Computed properties of PdPt3Ag2Ga2 (I4mm)

This crystal was built from Pt2AgGa (P4/mmm) by replacing 25% of the Pt by Pd in an ordered pattern.

The DFT code relaxed the cell in r2SCAN, with the DFT code's soft PAW datasets, plane waves to 500 eV, Gaussian smearing of 0.1 eV. A copy was also relaxed with PBEsol and the machine-learned potential SevenNet-l3i5.

Computing times, on virtual CPUs of a shared AMD EPYC server
Method | k-points | One run
r2SCAN | 9×9×9 | 2.8 min on 1 CPU
PBEsol | 9×9×9 | 95 s on 1 CPU
r2SCAN+SOC | 9×9×9 | 3.7 min on 2 CPUs
SevenNet-l3i5 | n/a | under 1 s on 1 CPU
PBEsol+DMFT (w2dynamics) | 8×8×8 | not given
One run is the wall time to compute the 8-atom cell from scratch, at fixed geometry with those k-points, plus any analysis of its bands, orbitals and charges, which differs between methods. DMFT's k-points and times are for primitive cells, which can have fewer atoms, and one run covers its bands and all the iterations of its loop.

The density of states is a broadened average over interpolated bands, and can be 20% or more from the value at the Fermi level itself.

The crystal is tetragonal, I4mm (No. 107), with a = 4.106 Å, c = 14.558 Å. Its sites are Ga 4b (0, 1/2, 0.2496); Ag 4b (0, 1/2, 0.0007); Pd 2a (0, 0, 0.1387); Pt 2a (0, 0, 0.6421), 2a (0, 0, 0.3582), 2a (0, 0, 0.8603).

Property | r2SCAN | PBEsol | SevenNet-l3i5
Formation energy (eV/atom) | −0.443 | −0.419 | −0.416
Volume per atom (Å³) | 15.34 | 15.02 | 15.85
Bulk modulus (GPa) | n/a | 182 | 160
Density of states within 0.4 eV of E_F (states/eV per atom) | 0.25 | 0.26 | n/a
Shear modulus (GPa) | n/a | 58 | 32
Debye temperature from elasticity (K) | n/a | 273 | 206

It has no band gap in r2SCAN. Dynamical mean-field theory (PBEsol+DMFT in w2dynamics; U = 5.1 eV and J = 0.7 eV on Pd d) describes the paramagnet at 600 K. Such results depend on U and J. The paramagnet is a Fermi liquid. It has a mass enhancement of 1.0 and no large unscreened d moment.

At 0 K, r2SCAN finds no imaginary vibration at the zone centre. Its r2SCAN energy of mixing from Pt2AgGa and Pd2AgGa in the P4/mmm structure is −5 meV/atom.